Magnetic moments of Cs2Ni2As2O7 (Imm2)

The starting structure is that of Cs2Al2As2O7 (Imm2), with Al replaced by Ni.

Method
VASP relaxed the atoms and the lattice in PBE+U, with PBE PAW potentials (O, Ni_pv, As, Cs_sv), a 520 eV cutoff, Gaussian smearing of 0.05 eV, U = 6.2 eV on Ni d and 5×5×5 k-points along the computed cell's own vectors. r2SCAN was run once at that geometry, with no U, from the same starting spins. The spins are collinear and spin–orbit coupling is left out, so no moment has an orbital part. An atom's moment is the part within a sphere round it, so the atoms' moments needn't add up to the cell's. In a test, such moments on V to Ni lay typically 0.2 to 0.4 μB from measured ordered moments. In a test, a search of spin orders like the one below ended with antiparallel spins for three in four known antiferromagnets, and with parallel ones for seven in eight ferromagnets.

Computing times, on virtual CPUs of a shared server
Method | k-points | Work | Runs | Total CPU time
PBE+U (VASP) | 5×5×5 | 1 cell of 13 atoms, relaxed | 24 | 11 h
r2SCAN (VASP) | 5×5×5 | 1 cell of 13 atoms, fixed geometry | 1 | 51 min
A total includes any relaxation, mostly from another method's geometry, and further runs for band edges, spin states, other properties or references, whose cells and meshes can differ.

A machine-learned potential finds that the relaxed structure, once disturbed, distorts and gains about 145 meV per atom or more. The PBE+U formation energy is against the pure elements, each relaxed by the same method but with no U on Ni. It includes the fitted corrections of Wang et al. (2021) that the Materials Project uses: −0.687 eV for each O and −2.541 eV for each Ni. In a test on known compounds, such values lay typically 0.05 eV per atom from measured enthalpies, and over 0.18 in one case of ten. It doesn't show whether the crystal is stable against other compounds.

Structure
The crystal is orthorhombic (Imm2). Its 13-atom cell in JSON:
{"lattice_angstrom": [[-2.8293, 5.0266, 4.6397], [2.8293, -5.0266, 4.6397], [2.8293, 5.0266, -4.6397]], "species": ["O", "O", "O", "O", "O", "O", "O", "Ni", "Ni", "As", "As", "Cs", "Cs"], "fractional": [[0.2639, 0.7379, 0.0053], [0.9898, 0.9898, 0.0], [0.1044, 0.2622, 0.8422], [0.2639, 0.2586, 0.526], [0.7326, 0.2586, 0.9947], [0.7326, 0.7379, 0.474], [0.4199, 0.2622, 0.1578], [0.8942, 0.062, 0.8322], [0.2298, 0.062, 0.1678], [0.0927, 0.387, 0.7057], [0.6813, 0.387, 0.2943], [0.6623, 0.6623, 0.0], [0.3021, 0.8021, 0.5]]}

Spin moments in μB, in the same order of atoms:
PBE+U: −0.14 0.00 0.13 −0.14 0.14 0.14 −0.13 2.05 −2.05 −0.01 0.01 0.00 0.00
r2SCAN: −0.16 0.00 0.15 −0.16 0.16 0.16 −0.15 1.86 −1.86 −0.01 0.01 0.00 0.00

Results
Net spin moment of the 13-atom cell: PBE+U gives 0.00 μB, r2SCAN gives 0.00 μB
Formation energy: PBE+U gives −1.473 eV/atom
Volume: PBE+U gives 20.30 Å³ per atom

In PBE+U the state given has antiparallel spins that cancel, and a gap at the computed k-points. Its spins started with sizes of 3 μB on Ni. The crystal was first relaxed from a start with parallel spins, and two other patterns of signs were then tried at that geometry. The lower lay 79 meV per atom of Ni below the first state, so it was relaxed in its turn and is the one given. The first had parallel spins, with a net moment of 6.00 μB for this cell. An order that wasn't tried may lie lower. The relaxation kept the symmetry of the atoms and their starting spins. Any distortions of under 0.02 Å were then averaged out.